Relaxed structures from a DFT study of Ru on Ba's site in BaTiO3 (P4mm)

They can include metastable forms and reference structures, such as a clean host or a free molecule. Learned potentials proposed many of the starting structures, and made any amorphous part.

A periodic cell (Ba11O36RuTi12, charge +1, net moment 1 μB), relaxed in DD-RSH-CAM:
60
Lattice="-3.972 -7.944 -4.1134 3.972 -7.944 4.1134 -7.944 3.972 4.1134" pbc="T T T"
Ti -2.161 -9.84 -2.172
Ti -5.858 -6.038 -2.203
O -2.012 -11.88 -2.064
O -1.959 -7.912 -1.965
O -8.003 -5.895 -1.979
O -3.96 -5.924 -1.982
O -1.997 -3.965 -2.011
O -5.964 -7.869 -1.942
O -3.926 -9.885 -1.825
Ba -0.068 -11.897 -0.059
Ba -8.03 -3.99 -0.063
Ba -4.01 -7.939 0.027
Ba -0.049 -7.945 -0.038
Ba -3.991 -3.995 -0.007
O -5.96 -1.985 0.12
O -1.64 -1.816 0.102
O -1.994 -13.859 0.159
O -5.982 -9.943 0.216
O -1.97 -9.917 0.178
O -1.975 -5.968 0.161
O -5.944 -5.937 0.161
Ti -6.076 -5.955 1.941
Ti -10.041 -2.042 1.886
Ti -6.057 -2.032 1.904
Ti -1.963 -1.991 1.927
Ti -2.098 -10.002 1.978
Ti -6.116 -9.894 2.003
Ti -2.056 -6.038 1.959
O -7.927 -5.931 2.03
O -3.809 -1.972 1.995
O -1.947 -11.868 2.133
O -3.952 -9.98 2.135
O 0.096 -9.872 2.15
O -7.928 -9.785 2.105
O -5.942 -7.921 2.128
O -1.98 -7.91 2.136
O 0.138 -6.042 2.101
O -3.892 -5.926 2.126
O -5.94 -3.936 2.096
O -1.879 -3.887 2.056
O -7.889 -1.981 2.074
O -5.909 0.014 2.102
Ba -3.998 -7.955 4.047
Ba 0.094 -7.968 4.046
Ba -3.971 -3.962 4.032
Ba 0.009 -3.975 4.06
Ba -7.968 -0.09 4.08
Ba -3.977 -0.008 4.057
O -5.963 -9.909 4.246
O -5.995 -5.941 4.218
O -1.931 -5.939 4.214
O -6.289 2.157 4.221
O -5.91 -2.015 4.257
Ti -6.053 -6.043 6.011
Ti -1.875 -6.05 5.996
Ti -5.955 -1.934 6.058
O -3.953 -6.068 6.166
O -5.598 -4.022 6.343
O -2.32 -4.018 6.347
Ru -3.972 -4.702 7.458

A periodic cell (Ba11O36RuTi12), relaxed in DD-RSH-CAM:
60
Lattice="-3.972 -7.944 -4.1134 3.972 -7.944 4.1134 -7.944 3.972 4.1134" pbc="T T T"
Ti -2.158 -9.848 -2.181
Ti -5.878 -6.018 -2.187
O -2.015 -11.87 -2.039
O -1.961 -7.91 -1.959
O -8.011 -5.896 -1.964
O -3.97 -5.927 -1.973
O -2.011 -3.98 -2.003
O -5.974 -7.882 -1.934
O -3.94 -9.901 -1.82
Ba -8.028 -3.983 -0.054
Ba -0.062 -11.887 -0.044
Ba -4.009 -7.938 0.03
Ba -0.049 -7.939 -0.031
Ba -3.984 -3.974 -0.011
O -5.949 -1.979 0.124
O -1.693 -1.848 0.121
O -2.008 -13.848 0.178
O -5.978 -9.934 0.228
O -1.963 -9.911 0.194
O -1.976 -5.963 0.164
O -5.947 -5.935 0.164
Ti -10.048 -2.027 1.89
Ti -6.046 -2.012 1.913
Ti -1.959 -1.958 1.923
Ti -2.085 -9.972 1.991
Ti -6.128 -9.924 2.012
Ti -6.064 -5.956 1.952
Ti -2.041 -5.988 1.961
O -7.932 -5.926 2.043
O -3.815 -1.982 2.018
O -1.947 -11.875 2.145
O -3.938 -9.966 2.143
O -7.936 -9.753 2.085
O -5.938 -7.9 2.141
O -1.975 -7.914 2.144
O 0.12 -6.028 2.104
O -3.897 -5.922 2.128
O -5.938 -3.934 2.106
O -1.891 -3.927 2.075
O -7.886 -1.976 2.081
O -5.893 -0.003 2.112
O 0.114 -9.872 2.16
Ba -3.973 -3.963 4.044
Ba 0.078 -7.951 4.056
Ba -3.996 -7.939 4.056
Ba 0.003 -3.966 4.076
Ba -7.966 -0.058 4.068
Ba -3.987 0.001 4.067
O -5.964 -9.9 4.245
O -6.003 -5.927 4.222
O -1.922 -5.933 4.225
O -6.236 2.115 4.232
O -5.922 -2.005 4.259
Ti -6.004 -6.005 6.025
Ti -1.928 -6.021 6.015
O -3.951 -6.12 6.083
Ti -5.96 -1.958 6.059
O -5.652 -3.982 6.315
O -2.27 -3.988 6.32
Ru -3.972 -4.713 7.467

A periodic cell (Ba11O36RuTi12, charge -1, net moment 1 μB), relaxed in DD-RSH-CAM:
60
Lattice="-3.972 -7.944 -4.1134 3.972 -7.944 4.1134 -7.944 3.972 4.1134" pbc="T T T"
Ti -5.984 -6.02 -2.204
O -2.035 -11.896 -1.965
O -3.975 -9.945 -1.97
O -5.971 -7.954 -1.978
O -1.947 -7.944 -1.976
O -7.902 -5.995 -1.963
O -3.947 -5.933 -1.972
O -1.97 -3.941 -2.003
Ba -3.999 -3.991 -0.054
Ba -0.052 -11.89 0.02
Ba -4.025 -7.983 -0.022
Ba -7.943 -4.009 -0.002
O -1.967 -5.988 0.103
O -5.951 -1.962 0.111
O -2.01 -2.019 0.08
O -2.071 -13.837 0.162
O -2.004 -9.914 0.179
O -9.873 -6.026 0.164
O -5.962 -5.99 0.161
O -6.02 -9.972 0.287
Ti -1.965 -1.925 1.822
Ti -2.001 -5.992 1.885
Ti -10.034 -5.933 1.91
Ti -10.046 -2.078 1.905
Ti -6.018 -1.99 1.903
Ti -2.078 -9.952 1.977
Ti -6.036 -6.036 1.95
O -1.966 -11.887 2.138
Ti -6.081 -10.013 2.078
O 0.082 -9.898 2.119
O -1.953 -7.919 2.124
O -7.904 -5.951 2.134
O -3.908 -5.978 2.067
O 0.021 -5.97 2.116
O -1.943 -3.984 2.053
O -5.953 -3.931 2.072
O -7.88 -1.979 2.099
O -3.92 -1.963 2.054
O -5.934 -0.003 2.128
O -5.841 -11.958 2.242
O -3.918 -9.915 2.153
O -5.951 -7.894 2.164
O 2.063 -7.903 2.197
O -7.994 -9.773 2.288
Ba -3.957 -3.969 3.73
Ba -3.989 -7.925 4.082
Ba 0.008 -7.935 4.067
Ba -7.934 -3.985 4.078
Ba -0.061 -3.958 4.088
Ba -7.96 -0.006 4.072
Ba -3.971 -0.048 4.083
O -5.914 -9.893 4.254
O -5.903 -5.918 4.292
O -1.991 -5.941 4.331
O -5.918 -1.984 4.316
Ti -6.002 -6.012 6.099
Ti -1.989 -6.009 6.113
Ti -6.001 -1.932 6.107
O -3.91 -5.979 6.353
Ru -3.866 -3.887 6.612

A periodic cell (Ba11O36RuTi12, charge -2), relaxed in DD-RSH-CAM:
60
Lattice="-3.972 -7.944 -4.1134 3.972 -7.944 4.1134 -7.944 3.972 4.1134" pbc="T T T"
Ti -5.959 -6.011 -2.208
O -2.009 -11.894 -1.971
O -3.973 -9.949 -1.973
O -5.971 -7.955 -1.975
O -1.939 -7.953 -1.961
O -7.908 -5.983 -1.983
O -3.965 -5.933 -1.962
O -1.995 -3.988 -1.985
Ba -3.975 -3.977 -0.055
Ba -0.013 -11.895 0.012
Ba -3.99 -7.969 -0.034
Ba -7.942 -3.984 -0.001
O -5.97 -5.99 0.145
O -1.964 -5.991 0.131
O -5.972 -1.963 0.123
O -2.01 -2.017 0.104
O -2.046 -13.845 0.152
O -5.98 -9.949 0.24
O -1.993 -9.918 0.177
O -9.873 -6.017 0.15
Ti -1.932 -1.922 1.844
Ti -6.002 -6.011 1.926
Ti -1.962 -5.983 1.909
Ti -9.994 -5.927 1.901
Ti -10.011 -2.034 1.904
Ti -6 -1.956 1.911
Ti -6.028 -10 2.031
Ti -2.016 -9.947 1.969
O -1.978 -11.904 2.133
O -3.937 -9.909 2.144
O -0.002 -9.93 2.134
O -5.955 -7.904 2.147
O -1.972 -7.922 2.133
O -7.92 -5.961 2.129
O -3.952 -5.988 2.067
O -0.019 -5.961 2.124
O -5.975 -3.962 2.069
O -1.943 -3.972 2.056
O -7.908 -1.989 2.119
O -3.953 -1.952 2.053
O -5.956 -0.029 2.128
O 1.916 -7.938 2.245
O -5.827 -11.923 2.259
O -7.955 -9.815 2.264
Ba -3.959 -3.959 3.745
Ba -3.993 -7.916 4.081
Ba -0.014 -7.926 4.101
Ba -7.92 -3.986 4.076
Ba -0.022 -3.965 4.08
Ba -7.938 -0.021 4.093
Ba -3.984 -0.034 4.072
O -5.908 -9.882 4.264
O -5.93 -5.925 4.318
O -2.007 -5.926 4.326
O -5.928 -2.009 4.329
Ti -5.938 -5.935 6.124
Ti -2.033 -5.905 6.124
Ti -5.921 -2.006 6.13
O -3.967 -6.045 6.357
Ru -3.938 -3.955 6.464

A periodic cell (Ba11O36RuTi12, net moment 2 μB), relaxed in DD-RSH-CAM:
60
Lattice="-3.972 -7.944 -4.1134 3.972 -7.944 4.1134 -7.944 3.972 4.1134" pbc="T T T"
Ru -3.952 -7.945 -2.723
Ti -6.039 -5.899 -2.278
O -3.949 -5.994 -2.107
O -1.985 -11.863 -2.022
O -7.868 -5.963 -2.024
O -1.984 -4.024 -2.024
Ba -7.951 -3.983 -0.07
Ba -3.99 -4.026 -0.064
O -2.054 -13.82 0.062
O -9.84 -6.035 0.06
O -2.052 -2.069 0.071
O -5.938 -2.006 0.142
O -5.948 -9.917 0.23
O -1.987 -9.908 0.174
O -5.941 -5.964 0.176
O -1.993 -5.972 0.174
Ba -4.001 -7.97 0.255
Ti -9.866 -6.034 1.838
Ti -2.046 -2.048 1.831
Ti -9.886 -1.922 1.84
Ti -5.972 -1.982 1.92
Ti -6.062 -10.018 2.025
Ti -1.993 -9.937 1.955
Ti -5.959 -5.957 1.958
Ti -1.948 -5.96 1.951
O -9.949 -3.971 2.009
O 0.006 -1.955 2.001
O -1.94 -0.008 2.006
O -5.922 -11.918 2.093
O -1.95 -11.936 2.097
O -7.952 -9.894 2.084
O -3.905 -9.937 2.139
O 0.02 -9.934 2.123
O -5.964 -7.889 2.148
O -1.97 -7.928 2.136
O 1.937 -7.938 2.075
O -7.963 -5.932 2.101
O -3.97 -5.941 2.133
O -0.021 -5.941 2.114
O -5.955 -3.955 2.133
O -1.97 -3.943 2.106
O -7.943 -2.002 2.083
O -3.933 -1.986 2.092
O -5.95 -0.042 2.103
Ba -7.93 -0.008 4.049
Ba -3.931 -0.036 4.047
Ba -7.947 -7.933 4.057
Ba -3.964 -7.904 4.068
Ba -0.019 -7.921 4.072
Ba -7.963 -3.965 4.058
Ba -3.984 -3.97 4.07
Ba -0.036 -3.923 4.061
O -5.885 -9.866 4.182
O -5.972 -5.938 4.292
O -1.981 -5.937 4.291
O -5.956 -1.987 4.294
Ti -5.981 -5.888 6.085
Ti -2.1 -5.916 6.096
Ti -5.933 -2.054 6.091
O -3.955 -6.004 6.179

A periodic cell (Ba11O36RuTi12, charge +2), relaxed in DD-RSH-CAM:
60
Lattice="-3.972 -7.944 -4.1134 3.972 -7.944 4.1134 -7.944 3.972 4.1134" pbc="T T T"
Ti -5.868 -6.033 -2.177
O -1.943 -7.928 -1.975
O -8.014 -5.895 -1.975
O -3.955 -5.91 -1.97
O -1.96 -3.915 -1.971
O -3.901 -9.93 -1.874
O -5.943 -7.884 -1.872
Ba -0.055 -11.976 -0.038
Ba -3.985 -7.951 0.006
Ba -0.031 -7.939 -0.031
Ba -7.988 -3.994 -0.023
Ba -4.001 -3.993 0.012
O -1.556 -1.561 0.045
O -1.988 -5.98 0.138
O -5.977 -1.982 0.142
O -2.019 -13.94 0.191
O -1.971 -9.935 0.211
O -9.983 -5.991 0.166
O -5.956 -5.95 0.198
O -6.011 -9.995 0.273
Ti -2.047 -6.016 1.922
Ti -10.024 -5.868 1.913
Ti -10.02 -2.066 1.923
Ti -6.065 -1.996 1.927
O -3.787 -1.921 1.949
Ti -1.906 -1.89 1.858
Ti -1.987 -10.008 1.976
Ti -5.919 -9.883 2.038
Ti -6.068 -5.908 1.974
O -1.905 -3.854 1.969
O -1.968 -11.883 2.135
O 0.036 -9.908 2.148
O -9.855 -8.019 2.119
O -6.045 -8.031 2.142
O -1.993 -7.917 2.133
O 0.071 -6 2.078
O -7.921 -5.937 2.107
O -3.917 -5.949 2.121
O -5.938 -3.953 2.115
O -7.888 -1.983 2.116
O -5.985 0.042 2.084
O -4.036 -10.007 2.151
Ba 0.008 -3.965 4.04
Ba -3.92 -3.927 3.95
Ba -3.967 -7.938 4.058
Ba 0.019 -7.943 4.064
Ba -7.968 0.014 4.066
Ba -3.957 0.011 4.052
O -5.998 -6 4.197
O -5.887 -1.967 4.226
O -5.925 -9.89 4.296
O -1.953 -5.892 4.26
Ti -6.057 -6.071 5.978
Ti -1.893 -6.029 6.048
Ti -6.036 -1.905 6.021
O -4.016 -5.815 6.202
O -5.81 -4.009 6.206
O -2.35 -4.054 6.476
O -4.041 -2.356 6.471
Ru -4.178 -4.181 7.212

A periodic cell (Ba11O36RuTi12, charge +6, net moment 2 μB), relaxed in DD-RSH-CAM:
60
Lattice="-3.972 -7.944 -4.1134 3.972 -7.944 4.1134 -7.944 3.972 4.1134" pbc="T T T"
O -4.122 -6.255 -2.294
O -3.937 -9.989 -1.854
O -1.873 -7.995 -1.839
Ti -6.063 -5.965 -1.801
Ti -2.066 -9.846 -1.692
Ba 0.003 -12.015 0.037
Ba -4.019 -7.892 0.014
O -5.978 -5.973 -0.003
Ba -8.023 -3.981 0.002
Ba -3.972 -3.954 -0.014
Ba -0.046 -3.907 -0.025
O -5.985 -2.019 0.011
O -1.962 -9.98 0.07
Ba -0.013 -7.889 0.051
O -2.02 -5.929 0.089
O -1.966 -1.996 0.134
O -5.967 -9.947 0.197
O -11.025 -4.9 0.178
O -0.763 -14.496 0.565
Ti 1.872 -10.047 1.947
Ti -5.893 -9.819 1.946
Ti -2.117 -5.842 1.913
Ti -5.914 -2.068 1.905
Ti -1.87 -1.868 1.904
O -1.972 -12.13 2.013
O -7.931 -5.978 2.036
O -6.007 -3.987 2.042
Ti -9.757 -2.102 1.952
O -4.111 -2.002 2.026
O -3.961 -9.997 2.095
O 0.067 -9.896 2.095
Ti -2.054 -9.832 2.13
O -2.001 -8.075 2.08
O -9.863 -7.974 2.083
O -5.994 -7.958 2.104
O -3.951 -5.961 2.065
O 0.169 -6.026 2.137
Ti -6.11 -5.928 2.137
O -1.977 -4.028 2.087
O -7.959 -1.986 2.096
O -6.071 0.119 2.091
O -4.057 1.989 2.079
O -2.14 -0.11 2.214
O 2.272 -7.859 2.403
Ba -3.964 -3.937 3.931
Ba 0.087 -7.98 4.084
Ba -4.008 -7.948 4.062
O -1.985 -5.979 4.127
O -5.99 -5.919 4.145
Ba -0.035 -3.974 4.091
Ba -3.988 -0.054 4.088
O -5.946 -1.998 4.158
O -5.887 -9.942 4.308
Ti -1.951 -6.057 5.861
Ti -6.011 -1.872 5.917
O -5.926 -7.862 6.19
O -3.977 -5.637 6.221
O -2.202 -3.954 6.321
O -3.917 -2.201 6.324
Ru -3.903 -3.961 7.248

A periodic cell (Ba11O36RuTi12, charge +3, net moment 1 μB), relaxed in HSE06:
60
Lattice="-3.972 -7.944 -4.1134 3.972 -7.944 4.1134 -7.944 3.972 4.1134" pbc="T T T"
Ti -5.803 -6.105 -2.181
O -5.981 -7.941 -1.969
O -3.975 -5.919 -1.96
O -3.955 -10.01 -1.853
O -8.053 -5.95 -1.941
O -1.938 -7.941 -1.828
Ti -1.974 -9.833 -1.742
Ba -3.979 -7.904 -0.003
Ba -8.004 -4.006 -0.03
Ba -3.926 -3.99 -0.007
O -5.99 -1.959 0.044
O -1.936 -9.95 0.061
O -5.984 -5.971 0.141
O -10.83 -5.067 0.086
O -2.023 -13.847 0.179
O -6.023 -9.896 0.169
O -1.958 -5.923 0.16
O -1.913 -2.042 0.167
Ti -5.897 -9.833 1.938
Ti -2.002 -6.015 1.944
Ti -5.976 -5.914 1.915
Ti -9.875 -2.066 1.938
Ti -5.934 -2.012 1.885
Ti -1.83 -2.015 1.932
O -8.059 -5.958 1.997
O -1.971 -11.797 2.135
Ti -1.989 -9.991 2.107
O -3.989 -9.939 2.082
O 0.039 -9.871 2.124
O -9.874 -7.973 2.076
O -6.052 -7.986 2.126
O -1.997 -7.93 2.073
O -4.02 -5.978 2.091
O 0.092 -6.031 2.108
O -6.008 -3.98 2.054
O -1.967 -3.974 2.144
O -7.946 -1.987 2.127
O -4.083 -1.977 2.056
O -9.887 0.039 2.091
O -6.02 0.03 2.133
O -7.874 -10.243 2.359
Ba -3.971 -3.957 3.917
Ba -7.931 -8.039 4.125
Ba -4.003 -7.957 4.054
Ba 0.143 -7.994 4.086
O -1.92 -6.036 4.124
Ba 0.005 -4.001 4.113
Ba -7.902 -3.92 4.125
Ba -7.941 0.009 4.096
Ba -3.97 -0.023 4.056
O -6.006 -5.935 4.24
O -5.897 -9.975 4.285
O -5.876 -2.038 4.334
Ti -1.882 -6.089 5.876
Ti -6.042 -6.067 6.031
O -3.941 -5.851 6.145
O -2.111 -4.019 6.143
Ti -6.003 -1.905 6.121
O -5.634 -4.038 6.448
Ru -3.774 -4.183 7.125

A periodic cell (Ba11O36RuTi12, charge +5, atomic moments summing to 0.8 μB), relaxed in r2SCAN:
60
Lattice="-3.972 -7.944 -4.1134 3.972 -7.944 4.1134 -7.944 3.972 4.1134" pbc="T T T"
O -3.919 -8.034 -3.597
Ti -5.819 -6.093 -2.196
O -3.863 -9.999 -2.064
O -5.962 -7.961 -1.976
O -3.925 -5.959 -1.98
O -8.004 -5.939 -1.968
Ti -1.849 -9.94 -1.7
Ba -3.952 -11.948 0.023
Ba -3.953 -7.966 -0.029
Ba -3.928 -4.056 -0.01
Ba -7.916 -4.037 0.007
O -5.932 -2.005 0.047
O -1.995 -13.864 0.123
O -1.921 -9.986 0.087
O -5.937 -6.004 0.14
O -1.922 -6.008 0.097
O -2.002 -2.056 0.052
O -5.939 -9.973 0.202
Ti -2.009 -2.023 1.848
Ti -1.972 -6.097 1.922
Ti -5.908 -5.984 1.941
Ti -9.922 -2.113 1.92
Ti -5.817 -9.859 2
O -9.879 -7.927 2.042
Ti -5.969 -2.063 1.958
O -1.935 -11.89 2.132
O -3.934 -9.991 2.111
O 0.049 -9.926 2.096
O -5.967 -7.997 2.127
O -1.945 -7.958 2.086
O -7.948 -6.008 2.06
O -3.94 -5.992 2.074
O 0.089 -6.02 2.084
O -9.855 -4.085 2.131
O -5.932 -3.985 2.077
O -1.862 -3.928 2.094
O -7.873 -2.042 2.099
O -3.937 -1.994 2.057
O -9.844 -0.027 2.09
O -5.988 0.029 2.13
Ti -1.943 -10.05 2.166
Ba -3.92 -3.982 3.903
Ba -7.872 -8.061 4.147
Ba -3.956 -7.976 4.085
Ba 0.101 -7.986 4.075
O -1.943 -5.981 4.129
Ba -7.856 -3.988 4.134
Ba -3.909 -0.055 4.065
Ba -7.958 -0.039 4.086
O -5.856 -9.962 4.244
O -5.903 -5.966 4.267
O -5.884 -2.023 4.254
Ti -1.86 -6.093 5.9
Ti -6.023 -6.125 6.091
Ti -6.021 -1.895 6.083
O -5.677 -3.992 6.34
O -3.892 -5.793 6.378
O -2.146 -4.064 6.389
O -3.915 -2.247 6.37
Ru -3.93 -4.02 7.129

A periodic cell (Ba11O36RuTi12, charge +3, atomic moments summing to 0.9 μB), relaxed in r2SCAN:
60
Lattice="-3.972 -7.944 -4.1134 3.972 -7.944 4.1134 -7.944 3.972 4.1134" pbc="T T T"
Ti -5.873 -6.07 -2.156
O -1.954 -7.915 -1.995
O -7.986 -5.903 -1.986
O -3.941 -5.916 -1.989
O -1.961 -3.912 -1.982
O -3.923 -9.961 -1.84
O -5.985 -7.901 -1.843
Ba -3.924 -11.951 0
Ba -0.081 -11.991 -0.039
Ba -3.95 -7.931 0.028
Ba -7.976 -3.993 -0.007
Ba -3.985 -3.987 0.023
Ba -0.054 -3.93 -0.017
O -2.001 -13.972 0.141
O -10.013 -5.968 0.122
O -1.98 -5.965 0.108
O -5.947 -5.947 0.119
O -5.968 -1.978 0.106
O -1.184 -1.187 0.099
O -1.956 -9.922 0.18
Ti -10.04 -5.88 1.93
Ti -6.06 -5.908 1.939
Ti -10.005 -2.063 1.926
Ti -6.038 -1.984 1.943
Ti -1.962 -10.01 1.99
Ti -2.035 -6.025 1.954
O -1.941 -3.866 2.023
O -3.856 -1.947 2.017
O -1.964 -11.883 2.125
O -4.06 -10.004 2.106
Ti -5.923 -9.889 2.138
O -6.054 -8.055 2.079
O -9.883 -7.992 2.103
O -1.983 -7.92 2.132
O -7.941 -5.954 2.074
O -3.948 -5.97 2.108
O 0.038 -5.991 2.094
O -5.956 -3.972 2.095
O -7.912 -1.973 2.093
O -5.984 0.031 2.092
O 0.05 -9.907 2.153
Ti -1.969 -1.977 2.33
Ba -3.984 -3.984 3.971
Ba 0.061 -7.974 4.11
Ba -3.94 -7.948 4.074
O -6.011 -6.03 4.101
Ba -7.975 -3.956 4.07
Ba -4.011 0.033 4.113
O -5.926 -9.882 4.19
O -1.954 -5.908 4.243
O -2.046 -2.061 4.205
O -5.92 -1.968 4.207
Ti -6.059 -6.077 5.881
Ti -6.058 -1.901 6.044
Ti -1.884 -6.031 6.072
O -4.024 -5.854 6.158
O -5.852 -4.02 6.161
O -4.03 -2.325 6.442
O -2.319 -4.034 6.451
Ru -4.199 -4.2 7.185
